Crystal record: VW3S4Se4 (P3m1)

VW3S4Se4 was built from TaW3S4Se4 (P3m1; itself made from WS2 by substitution) by replacing Ta by V.

Structure relaxed by PBE+D3(BJ) in the program VASP.

Computing times, on virtual CPUs of a shared server
Method | k-points | One run
PBE+D3(BJ) (VASP) | 12×12×1 | 3.6 min on 6 CPUs
One run is the wall time to compute the 12-atom cell from scratch, at fixed geometry with those k-points, plus any analysis of its bands, orbitals and charges, which differs between methods.

The density of states is a broadened average over interpolated bands, and can be 20% or more from the value at the Fermi level itself. The formation energy's elemental references include the S8 molecule. The spins were started parallel, and another order may lie lower.

The crystal is trigonal (P3m1). Its primitive cell in fractional coordinates:
a, b, c = 3.215, 3.215, 24.658 Å; α, β, γ = 90°, 90°, 120°
S 0.6667 0.3333 0.4388
S 0 0 0.1929
S 0.6667 0.3333 0.8052
S 0 0 0.6887
Se 0.6667 0.3333 0.3142
Se 0 0 0.0606
Se 0 0 0.5565
Se 0.6667 0.3333 0.9374
V 0 0 0.3813
W 0.6667 0.3333 0.1304
W 0.6667 0.3333 0.6264
W 0 0 0.8676

Property | PBE+D3(BJ)
Formation energy (eV/atom) | −0.768
Spin moment per atom (μB) | 0.07
Volume per atom (Å³) | 18.40
Density of states within 0.4 eV of E_F (states/eV per atom) | 0.16

It has no band gap in PBE+D3(BJ), and the states at the Fermi level are mainly V d.